Crystal record: Fe5MnO8 (F-43m)

This crystal was modelled from Fe5ZnO8 (F-43m) by replacing Zn by Mn.

How was it computed?
PBE: plane-wave DFT (VASP), gave the structure
SevenNet-l3i5: machine-learned potential, relaxed for itself

Computing times, on virtual CPUs of a shared server
Method | k-points | One run
PBE (VASP) | 7×7×7 | 4.5 min on 2 CPUs
SevenNet-l3i5 | n/a | 1 s on 1 CPU
One run is the wall time to compute the 14-atom cell from scratch, at fixed geometry with those k-points, plus any analysis of its bands, orbitals and charges, which differs between methods.

PBE often misses the gap of magnetic compounds like this one. The formation energy's elemental references include antiferromagnetic fcc Mn. Bulk Fe5MnO8 was computed with one antiparallel order, which can lower its symmetry. At its relaxed geometry under PBE, the parallel order ends about 395 meV per magnetic atom higher, and no other order was tried.

Where are the atoms?
The crystal is cubic (F-43m). Its primitive cell in extended XYZ format, in Å:
14
Lattice="-2.9778 4.2112 2.9778 0 0 5.9556 2.9778 4.2112 2.9778" pbc="T T T"
O 0 1.013 4.523
O 1.546 3.199 2.978
O 0 1.013 1.432
O -1.546 3.199 2.978
O 1.551 3.114 5.956
O 0 5.308 7.507
O -1.551 3.114 5.956
O 0 5.308 4.404
Fe 0 2.106 2.978
Fe 1.476 5.273 8.933
Fe -1.476 5.273 8.933
Fe 0 7.361 10.41
Fe 0 7.361 7.457
Mn 0 4.211 5.956

What is known of its stability?
At 0 K, SevenNet-l3i5 finds no imaginary vibration at the zone centre.

What does the calculation predict?
Formation energy (eV/atom): PBE gives −1.325
Spin moment per atom (μB): PBE gives 0.64
Volume per atom (Å³): PBE gives 10.67, SevenNet-l3i5 gives 11.52
Bulk modulus (GPa): SevenNet-l3i5 gives 103

It has no band gap in PBE, and the states at the Fermi level are mainly Fe d.

What has been measured?
A sample of this composition has been made, with a cell that fits Fd-3m (Kitamura et al., 2026).